Computed properties of CsBC (P-6m2)

CsBC was built from NaBC (P-6m2) by replacing Na by Cs.

How was it computed?
Quantum ESPRESSO relaxed the cell in PBEsol, with GBRV 1.5 ultrasoft PBEsol pseudopotentials, cutoffs of 45 Ry for the orbitals and 360 Ry for the density, and Gaussian smearing of 0.1 eV. A copy was also relaxed with the machine-learned potential PET-OMat-S and r2SCAN (VASP).

Computing times, on virtual CPUs of a shared Intel Xeon server
Method | k-points | One run
PBEsol (Quantum ESPRESSO) | 11×11×7 | 29 s on 1 CPU
r2SCAN (VASP) | 11×11×7 | not given
mBEEF (VASP) | 11×11×7 | not given
MN12-SX (VASP) | 6×6×4 | not given
HSE06 (VASP) | 10×10×6 | not given
RPA@r2SCAN (VASP) | n/a | not given
PET-OMat-S | n/a | 1 s on 1 CPU
One run is the wall time to compute the 3-atom cell from scratch, at fixed geometry with those k-points, plus any analysis of its bands, orbitals and charges, which differs between methods. HSE06 (VASP) takes its exact exchange from every second k-point along each axis. The RPA's time for a cell covers about twenty starts of its program, on the primitive cell and several k-meshes, which count as one run.

A machine-learned potential finds that this structure, once disturbed, distorts and gains at least 257 meV per atom. The formation energy's elemental references include diamond-cubic C. The density of states is a broadened average over interpolated bands, and can be 20% or more from the value at the Fermi level itself.

Where are the atoms?
data_CsBC
_symmetry_space_group_name_H-M 'P-6m2'
_symmetry_Int_Tables_number 187
_cell_length_a 3.025
_cell_length_b 3.025
_cell_length_c 5.436
_cell_angle_alpha 90
_cell_angle_beta 90
_cell_angle_gamma 120
loop_
_atom_site_label
_atom_site_fract_x
_atom_site_fract_y
_atom_site_fract_z
B1 0.3333 0.6667 0.5
C1 0.6667 0.3333 0.5
Cs1 0 0 0

What is known of its stability?
At 0 K, PBEsol finds no imaginary vibration at the zone centre, though PET-OMat-S finds it unstable, with imaginary vibration at the zone centre (down to 46i cm⁻¹). In PBEsol it is unstable against its elements. The RPA's numerical error is about 5 meV per atom in a crystal with a clear gap and 15 in one without, or at times three times that, so it doesn't resolve smaller differences. In RPA@r2SCAN (VASP), at the PBEsol geometry and so with some strain energy, this crystal's formation energy from the elements is 0.658 eV/atom.

What does the calculation predict?
Formation energy (eV/atom): PBEsol gives 0.671, PET-OMat-S gives 0.838, r2SCAN gives 0.737
Volume per atom (Å³): PBEsol gives 14.36, PET-OMat-S gives 15.44, r2SCAN gives 15.20
Bulk modulus (GPa): PBEsol gives 112, r2SCAN gives 108
Density of states at E_F (states/eV per atom): PBEsol gives 0.08, r2SCAN gives 0.06

It has no band gap in PBEsol, and the states at the Fermi level are mainly Cs d, C p and B p.